Relaxed structures: Mg3Y3IrCuZn

One point defect at a time was put into Mg3Y3IrCuZn: Y vacancy; O interstitial; C interstitial. The perfect cell has 27 atoms. Its lattice was held, and the atoms relaxed.

Mg3Y3IrCuZn (P3), relaxed in r2SCAN:
{"group": "P3", "cell": {"a": 7.58, "c": 3.91}, "sites": [["Cu", "1b", "1/3", "2/3", 0.0003], ["Ir", "1a", 0, 0, 0.4997], ["Mg", "3d", 0.0885, 0.6637, 0.5001], ["Y", "3d", 0.3103, 0.0689, 0.0001], ["Zn", "1c", "2/3", "1/3", 0.4996]]}

Mg3Y3IrCuZn (P3), relaxed in PBEsol:
{"group": "P3", "cell": {"a": 7.516, "c": 3.867}, "sites": [["Cu", "1b", "1/3", "2/3", 0.9995], ["Ir", "1a", 0, 0, 0.5004], ["Mg", "3d", 0.0864, 0.4231, 0.4999], ["Y", "3d", 0.3099, 0.2424, 0], ["Zn", "1c", "2/3", "1/3", 0.5003]]}

A neutral Y vacancy in Mg3Y3IrCuZn (P3), 27-atom cell, relaxed in r2SCAN:
26
Lattice="7.5798 0 3.9103 -3.7899 6.5643 3.9103 -3.7899 -6.5643 3.9103" pbc="T T T"
Ir -0.131 -0.08 2
Cu 3.738 -2.104 3.875
Y -0.564 -2.003 3.933
Y -1.379 1.579 3.879
Y 2.142 0.444 3.998
Cu -3.849 -2.234 4.083
Mg -2.692 -4.092 5.606
Mg -1.815 4.571 5.596
Zn -3.756 2.276 5.758
Zn 0.075 -4.373 5.887
Mg -2.893 -0.526 5.91
Ir 0.039 0.039 5.893
Mg 0.942 2.818 5.856
Mg 2.01 -2.205 5.951
Mg -5.696 -2.038 6.047
Mg 4.664 -0.627 6.019
Zn 3.779 2.24 5.961
Mg 4.762 -3.903 6.099
Cu -3.59 -2.454 7.626
Y -0.644 -2.048 7.803
Y 2.049 0.485 7.843
Y -1.367 1.711 7.795
Y 2.949 4.568 7.822
Y 2.278 -5.056 7.871
Mg -2.938 -0.557 9.562
Ir -0.202 -0.005 9.695

A neutral Y vacancy in Mg3Y3IrCuZn (P3), 27-atom cell, relaxed in PBEsol:
26
Lattice="7.5164 0 3.8667 -3.7582 6.5094 3.8667 -3.7582 -6.5094 3.8667" pbc="T T T"
Ir -0.123 -0.079 1.966
Cu 3.706 -2.085 3.832
Y -1.354 1.566 3.833
Y -0.57 -1.983 3.89
Y 2.119 0.433 3.946
Cu -3.82 -2.208 4.046
Mg -2.653 -4.085 5.513
Mg -1.808 4.528 5.52
Zn -3.718 2.263 5.688
Zn 0.078 -4.332 5.816
Ir 0.036 0.033 5.834
Mg 0.945 2.78 5.799
Mg 1.979 -2.184 5.884
Mg -2.866 -0.501 5.856
Zn 3.749 2.217 5.909
Mg 4.731 -3.884 6.039
Mg -5.66 -2.009 6.001
Mg 4.619 -0.609 5.952
Cu -3.54 -2.458 7.526
Y -0.639 -2.033 7.722
Y -1.353 1.707 7.712
Y 2.907 4.537 7.732
Y 2.249 -5.005 7.784
Y 2.032 0.472 7.764
Mg -2.924 -0.542 9.441
Ir -0.195 0.003 9.596

A neutral O interstitial in Mg3Y3IrCuZn (P3), 27-atom cell, relaxed in r2SCAN:
28
Lattice="7.5798 0 3.9103 -3.7899 6.5643 3.9103 -3.7899 -6.5643 3.9103" pbc="T T T"
Ir 0.026 0.026 1.933
Cu -3.787 -2.156 3.924
Cu 3.742 -2.183 3.921
Y -0.643 -2.012 3.9
Y 2.071 0.476 3.919
Y -1.432 1.659 3.862
Cu -0.114 4.25 3.887
Mg -2.83 -3.781 5.823
Mg -2.891 -0.516 5.786
Ir 0.024 0.047 5.814
Zn 3.754 2.25 5.815
Zn -3.82 2.258 5.779
Mg 4.718 -3.761 5.872
Mg 1.905 -2.177 5.913
Mg 4.693 -0.557 5.859
Mg 0.885 2.793 5.901
Mg -1.871 4.355 5.886
Zn -0.023 -4.277 6.006
Mg 0.875 6.026 5.956
Y 2.383 -4.952 7.835
Y -0.839 -1.851 7.845
O -2.83 -0.43 7.825
Y -5.318 0.433 7.832
Y 2.057 0.493 7.805
Y 3.148 4.583 7.797
Y -1.572 1.505 7.857
Mg 1.889 -2.182 9.704
Ir 0.097 0.068 9.844

A neutral O interstitial in Mg3Y3IrCuZn (P3), 27-atom cell, relaxed in PBEsol:
28
Lattice="7.5164 0 3.8667 -3.7582 6.5094 3.8667 -3.7582 -6.5094 3.8667" pbc="T T T"
Ir 0.029 0.022 1.91
Y -1.409 1.655 3.813
Cu -0.107 4.224 3.84
Cu 3.706 -2.172 3.888
Cu -3.758 -2.147 3.871
Y -0.641 -2 3.852
Y 2.053 0.461 3.88
Mg -2.863 -0.5 5.689
Ir 0.011 0.044 5.745
Zn -3.784 2.232 5.704
Zn 3.722 2.229 5.747
Mg -2.791 -3.755 5.761
Mg 4.691 -3.743 5.806
Mg 4.661 -0.538 5.793
Mg 0.886 2.766 5.832
Mg -1.861 4.317 5.818
Mg 1.87 -2.163 5.85
Mg 0.876 5.99 5.923
Zn -0.019 -4.248 5.954
O -2.823 -0.412 7.738
Y -5.261 0.422 7.747
Y 2.033 0.482 7.712
Y 3.118 4.542 7.713
Y 2.376 -4.898 7.754
Y -0.846 -1.829 7.758
Y -1.556 1.497 7.769
Mg 1.862 -2.161 9.595
Ir 0.086 0.065 9.74

A neutral C interstitial in Mg3Y3IrCuZn (P3), 27-atom cell, relaxed in r2SCAN:
28
Lattice="7.5798 0 3.9103 -3.7899 6.5643 3.9103 -3.7899 -6.5643 3.9103" pbc="T T T"
Ir 0.046 0 1.946
Y -1.446 1.617 3.829
Y -0.652 -2.037 3.864
Cu -0.067 4.368 3.907
Cu 3.735 -2.196 3.955
Y 2.05 0.475 3.967
Mg -2.898 -0.531 5.696
Zn -3.811 2.243 5.715
Mg 4.723 -3.792 5.831
Mg 4.703 -0.551 5.826
Ir 0.02 0.027 5.79
Zn 3.75 2.262 5.805
Mg -2.838 -3.753 5.879
Mg 1.883 -2.205 5.89
Mg 0.841 2.799 5.884
Mg -1.845 4.344 5.888
Zn -0.028 -4.24 6.084
Mg 0.882 6.055 6.072
Y 2.049 0.478 7.743
Cu 3.791 -2.183 7.768
C -2.986 -0.464 7.834
Y 3.183 4.582 7.808
Y 2.44 -4.932 7.86
Y -0.845 -1.812 7.878
Y -5.27 0.49 7.853
Y -1.617 1.467 7.858
Mg 1.924 -2.177 9.72
Ir 0.162 0.052 9.862

A neutral C interstitial in Mg3Y3IrCuZn (P3), 27-atom cell, relaxed in PBEsol:
28
Lattice="7.5164 0 3.8667 -3.7582 6.5094 3.8667 -3.7582 -6.5094 3.8667" pbc="T T T"
Ir 0.04 0.002 1.925
Y -0.651 -2.025 3.819
Y -1.428 1.614 3.783
Cu 3.701 -2.182 3.917
Y 2.035 0.458 3.922
Cu -0.069 4.335 3.86
Mg -2.868 -0.515 5.611
Ir 0.008 0.027 5.72
Zn -3.774 2.212 5.654
Zn 3.72 2.238 5.737
Mg -2.802 -3.726 5.816
Mg 1.851 -2.187 5.827
Mg 4.67 -0.533 5.761
Mg 0.848 2.772 5.813
Mg -1.837 4.308 5.819
Zn -0.023 -4.22 6.02
Mg 0.891 6.018 6.026
Cu 3.757 -2.168 7.676
C -2.959 -0.446 7.746
Y 2.025 0.467 7.656
Y 3.154 4.536 7.725
Y 2.428 -4.876 7.777
Y -0.847 -1.794 7.787
Y -5.231 0.48 7.768
Y -1.593 1.461 7.768
Mg 1.897 -2.155 9.612
Mg 0.938 2.74 9.634
Ir 0.14 0.054 9.756
